Computed properties of HgSiCSe (R3m)

The starting structure is that of GaP (F-43m), with Ga replaced by equal parts of Hg and Si and P replaced by equal parts of C and Se in one ordered arrangement.

The geometry is from PBE+D3(BJ) (GPAW, 500 eV cutoff) under symmetry constraints.

Computing times, on virtual CPUs of a shared server
Method | k-points | One run
PBE+D3(BJ) (GPAW) | 12×12×12 | 2.2 min on 6 CPUs
One run is the wall time to compute the 4-atom cell from scratch, at fixed geometry with those k-points, plus any analysis of its bands, orbitals and charges, which differs between methods.

The density of states is a broadened average over interpolated bands, and can be 20% or more from the value at the Fermi level itself. The formation energy's elemental references include diamond-cubic C. The Fermi velocity is from interpolated bands, which at times puts it 10 to 20% too low.

Property | PBE+D3(BJ)
Formation energy (eV/atom) | 0.677
Volume per atom (Å³) | 20.03
Density of states at E_F (states/eV per atom) | 0.35
Mean Fermi velocity (10⁵ m/s) | 3.5

It has no band gap in PBE+D3(BJ).

In PBE+D3(BJ) it is unstable against its elements.

Trigonal, R3m (No. 160, hexagonal axes), with a = 3.824 Å, c = 18.983 Å
C 3a (0, 0, 0.3803)
Si 3a (0, 0, 0.4736)
Se 3a (0, 0, 0.8686)
Hg 3a (0, 0, 0.0275)